Crystal record: Hf2Zr2S2TeSe5 (Cm)

This crystal was modelled from HfZrSTe3 (Pm; itself made from HfTe2 by substitution) by replacing 83.3% of the Te by Se in an ordered pattern.

Method
We optimised the atoms and lattice with plane-wave r2SCAN+D3(BJ) in VASP, keeping the symmetry. We then ran the hybrid HSE06+D3(BJ) (VASP) on the result. For comparison we relaxed it with rev-vdW-DF2 (VASP).

Computing times, on virtual CPUs of a shared Intel Xeon server
Method | k-points | One run
r2SCAN+D3(BJ) (VASP) | 5×5×5 | not given
r2SCAN+D3(BJ) (GPAW) | 5×5×5 | 12 min on 8 CPUs
rev-vdW-DF2 (VASP) | 5×5×5 | not given
OFR2 (VASP) | 5×5×5 | not given
HSE06+D3(BJ) (VASP) | 3×3×3 | not given
One run is the wall time to compute the 12-atom cell from scratch, at fixed geometry with those k-points, plus any analysis of its bands, orbitals and charges, which differs between methods.

Spin-orbit coupling is left out of the properties listed below, though the crystal holds Te. The formation energy's elemental references include the S8 molecule.

Structure
The crystal is monoclinic (Cm). Its primitive cell in POSCAR format:
Hf2Zr2S2TeSe5
1.0
0.0309 3.7591 6.2631
0.0309 -3.7591 6.2631
6.514 -3.7591 0.0347
S Zr Se Te Hf
2 2 5 1 2
Direct
0.4511 0.7808 0.1703
0.9489 0.281 0.1679
0.0117 0.0039 0.0036
0.5075 0.5081 0.0036
0.0464 0.714 0.8324
0.4591 0.7947 0.6601
0.9548 0.299 0.6601
0.5477 0.2079 0.3385
0.0464 0.7093 0.3385
0.526 0.189 0.837
0.499 0.5079 0.4911
0.0014 0.0045 0.4968

Properties
Band gap (eV): r2SCAN+D3(BJ) gives 0.60, HSE06+D3(BJ) gives 0.93, rev-vdW-DF2 gives 0.17
Formation energy (eV/atom): r2SCAN+D3(BJ) gives −1.573, rev-vdW-DF2 gives −1.379
Volume per atom (Å³): r2SCAN+D3(BJ) gives 25.56, rev-vdW-DF2 gives 25.20
Harmonic-mean hole mass (m_e): r2SCAN+D3(BJ) gives 0.28

In r2SCAN+D3(BJ) the gap is direct in this ordered cell; the valence edge is mainly Se p and Te p; the conduction edge is mainly Zr d and Hf d.